Relaxed structures: BiSbSeTe2

In BiSbSeTe2, every Bi atom was replaced by Ga, As or In. Each began in the structure of BiSbSeTe2, and the atoms and the lattice relaxed within its symmetry.

GaSbSeTe2 (Imm2), unstable to distortion according to a learned potential, relaxed in PBE (VASP):
{"group": "Imm2", "cell": {"a": 4.284, "b": 6.028, "c": 21.715}, "sites": [["Ga", "2b", 0, 0.5, 0.3028], ["Ga", "2b", 0, 0.5, 0.8976], ["Sb", "2b", 0, 0.5, 0.1038], ["Sb", "2b", 0, 0.5, 0.7001], ["Se", "2a", 0, 0, 0.7036], ["Se", "2b", 0, 0.5, 0.4946], ["Te", "2a", 0, 0, 0.101], ["Te", "2a", 0, 0, 0.3053], ["Te", "2a", 0, 0, 0.5027], ["Te", "2a", 0, 0, 0.8885]]}

AsSbSeTe2 (Imm2), relaxed in PBE (VASP):
{"group": "Imm2", "cell": {"a": 4.255, "b": 6.046, "c": 21.834}, "sites": [["As", "2b", 0, 0.5, 0.3049], ["As", "2b", 0, 0.5, 0.8991], ["Sb", "2b", 0, 0.5, 0.1054], ["Sb", "2b", 0, 0.5, 0.6986], ["Se", "2a", 0, 0, 0.6981], ["Se", "2b", 0, 0.5, 0.4945], ["Te", "2a", 0, 0, 0.1009], ["Te", "2a", 0, 0, 0.3086], ["Te", "2a", 0, 0, 0.4992], ["Te", "2a", 0, 0, 0.8905]]}

InSbSeTe2 (Imm2), held on the lattice of BiSbSeTe2, relaxed in PBE (VASP):
{"group": "Imm2", "cell": {"a": 4.444, "b": 6.288, "c": 22.477}, "sites": [["In", "2b", 0, 0.5, 0.3014], ["In", "2b", 0, 0.5, 0.8969], ["Sb", "2b", 0, 0.5, 0.1046], ["Sb", "2b", 0, 0.5, 0.6955], ["Se", "2a", 0, 0, 0.6982], ["Se", "2b", 0, 0.5, 0.5002], ["Te", "2a", 0, 0, 0.1023], ["Te", "2a", 0, 0, 0.2989], ["Te", "2a", 0, 0, 0.509], ["Te", "2a", 0, 0, 0.8931]]}
